Orthorhombic Mo5CoPd3Pt from first principles

Mo5CoPd3Pt was modelled from Fe5CoPt4 (Pmmm) by replacing 75% of the Pt by Pd in an ordered pattern, then replacing Fe by Cu, then replacing Cu by Mo.

Our DFT code relaxed the cell in r2SCAN, with our DFT code's soft PAW datasets, plane waves to 500 eV, Gaussian smearing of 0.1 eV. A copy was also relaxed with the hybrid HSE06 (our DFT code), PBEsol (our DFT code) and the machine-learned potential MACE-MPA-0.

Computing times, on virtual CPUs of a shared AMD EPYC server
Method | k-points | One run
r2SCAN (our DFT code) | 12×9×2 | 3.2 min on 2 CPUs
r2SCAN (VASP) | 12×9×2 | not given
PBEsol (our DFT code) | 12×9×2 | 2.7 min on 2 CPUs
r2SCAN (our DFT code, second run) | 12×9×2 | 2 min on 2 CPUs
HSE06 (our DFT code) | 11×9×2 | 1.7 min on 12 CPUs
MACE-MPA-0 | n/a | under 1 s on 1 CPU
One run is the wall time to compute the 10-atom cell from scratch, at fixed geometry with those k-points, plus any analysis of its bands, orbitals and charges, which differs between methods.

r2SCAN tends to overstate a metal's moments. HSE06 tends to make a metal's bands too wide and its moments too large, so a GGA is often nearer to measurement. The density of states is a broadened average over interpolated bands, and can be 20% or more from the value at the Fermi level itself. The spins were started parallel, and another order may lie lower.

Property | r2SCAN | HSE06 | PBEsol | MACE-MPA-0
Formation energy (eV/atom) | 0.009 | −0.010 | −0.047 | −0.021
Spin moment per atom (μB) | 0.15 | 0.14 | 0.01 | n/a
Volume per atom (Å³) | 14.69 | 14.59 | 14.34 | 14.88
Bulk modulus (GPa) | n/a | n/a | n/a | 239
Density of states at E_F (states/eV per atom) | 0.81 | 0.56 | 0.93 | n/a

It has no band gap in r2SCAN. It has none in HSE06 either.

At 0 K, MACE-MPA-0 finds no imaginary vibration in a supercell of 80 atoms.

The crystal is orthorhombic (Pmm2). Its primitive cell in POSCAR format:
Mo5CoPd3Pt
1.0
2.7007 0 0
0 4.0371 0
0 0 13.4691
Mo Co Pt Pd
5 1 1 3
Direct
0 0 0.9992
0 0 0.203
0 0 0.7973
0 0 0.4077
0 0 0.5926
0.5 0.5 0.5
0.5 0.5 0.101
0.5 0.5 0.8982
0.5 0.5 0.3041
0.5 0.5 0.6969